Computed properties of BaYNi2Si2 (P4mm)

This crystal was built from BaCaNi2Si2 (P4mm) by replacing Ca by Y.

How was it computed?
PBEsol: plane-wave DFT, gave the structure
HSE06: hybrid DFT, relaxed for itself

Computing times, on virtual CPUs of a shared AMD EPYC server
Method | k-points | One run
PBEsol | 9×9×4 | 35 s on 1 CPU
r2SCAN | 9×9×4 | 40 s on 1 CPU
HSE06 | 7×7×3 | 87 s on 2 CPUs
PBEsol+DMFT (w2dynamics) | 8×8×6 | not given
One run is the wall time to compute the 6-atom cell from scratch, at fixed geometry with those k-points, plus any analysis of its bands, orbitals and charges, which differs between methods. DMFT's k-points and times are for primitive cells, which can have fewer atoms, and one run covers its bands and all the iterations of its loop.

The properties listed below are for a state with no moment on Ni. The plasma energy is the unscreened one, from the bands' slopes on the Fermi surface, which was sampled on a fine grid of its own, and not on the k-mesh. It is not the plasmon's energy, which is shifted by transitions between bands. Among metals that have been measured, Drude fits to optical data mostly come within 10% of such values for simple and noble metals. They are up to about 40% lower for transition metals and their compounds, and lower still for strongly correlated ones. The mean over directions is a root mean square, and can be far from the value in any one direction: here the values in the basal plane and along c differ by a factor of up to 2.6. The resistivity is only the part that phonons cause in a perfect, ordered crystal, by the Boltzmann equation with harmonic phonons and no thermal expansion. In tests, half of 74 compounds measured 1.1 to 2 times r2SCAN's value, or 1.2 to 2.1 times PBEsol's, in part from their defects. A quarter measured more, carbides often several times as much, and a few about a third less than was computed. The mean over directions is the inverse of the mean conductivity, and is near a polycrystal's value. HSE06 tends to make a metal's bands too wide and its moments too large, so a GGA is often nearer to measurement.

Where are the atoms?
The crystal is tetragonal (P4mm). Its primitive cell in POSCAR format:
BaYNi2Si2
1.0
4.0349 0 0
0 4.0349 0
0 0 7.4449
Si Y Ni Ba
2 1 2 1
Direct
0 0 0.5108
0.5 0.5 0.8196
0.5 0.5 0.3977
0.5 0 0.6663
0 0.5 0.6663
0 0 0.0192

What does the calculation predict?
Property | Method and value
Formation energy (eV/atom) | PBEsol gives −0.619, HSE06 gives −0.566
Volume per atom (Å³) | PBEsol gives 20.20, HSE06 gives 22.02
Resistivity from phonons at 300 K (mean over directions), in μΩ cm | PBEsol gives 48.5
Drude plasma energy (mean over directions), in eV | PBEsol gives 3.02

It has no band gap in PBEsol. It has none in HSE06 either. The machine-learned potential MACE-MPA-0 has no result, as it relaxes the crystal to another structure. Dynamical mean-field theory (PBEsol+DMFT in w2dynamics; U = 8.5 eV and J = 0.93 eV on Ni d) describes the paramagnet at 600 K. Such results depend on U and J. The paramagnet is a Fermi liquid. It has a mass enhancement of 1.1 and no large unscreened d moment.

What is known of its stability?
At 0 K, PBEsol finds no imaginary vibration in a supercell of 108 atoms.